Relaxed structures: AgInSeTe

Biaxial strain was applied to AgInSeTe in the (001) plane. Positive strain is tensile. Indices refer to the conventional cell of the ordered crystal (I212121). On the tetragonal axes of the simpler crystal in which Ag and In aren't told apart, (001) is of the type {001}. The atoms and the rest of the lattice relaxed, so that the only stress is the imposed one.

AgInSeTe (I212121), -0.8% biaxial strain in the (001) plane, relaxed in PBE (VASP):
{"group": "I2_12_12_1", "cell": {"a": 6.3, "b": 6.377, "c": 12.654}, "sites": [["Ag", "4c", 0, 0.25, 0.3867], ["In", "4c", 0, 0.25, 0.8808], ["Se", "4b", 0.25, 0.008, 0], ["Te", "4a", 0.2384, 0.5, 0.25]]}

AgInSeTe (I212121), -1.6% biaxial strain in the (001) plane, relaxed in PBE (VASP):
{"group": "I2_12_12_1", "cell": {"a": 6.249, "b": 6.325, "c": 12.794}, "sites": [["Ag", "4c", 0, 0.25, 0.3869], ["In", "4c", 0, 0.25, 0.8806], ["Se", "4b", 0.25, 0.0075, 0], ["Te", "4a", 0.2375, 0.5, 0.25]]}

AgInSeTe (I212121), -2.4% biaxial strain in the (001) plane, relaxed in PBE (VASP):
{"group": "I2_12_12_1", "cell": {"a": 6.198, "b": 6.274, "c": 12.928}, "sites": [["Ag", "4c", 0, 0.25, 0.3872], ["In", "4c", 0, 0.25, 0.8804], ["Se", "4b", 0.25, 0.0071, 0], ["Te", "4a", 0.2366, 0.5, 0.25]]}

AgInSeTe (I212121), -2.4% biaxial strain in the (001) plane, other dimensions held, relaxed in PBE (VASP):
{"group": "I2_12_12_1", "cell": {"a": 6.198, "b": 6.274, "c": 12.515}, "sites": [["Ag", "4c", 0, 0.25, 0.3887], ["In", "4c", 0, 0.25, 0.8798], ["Se", "4b", 0.25, 0.0078, 0], ["Te", "4a", 0.235, 0.5, 0.25]]}
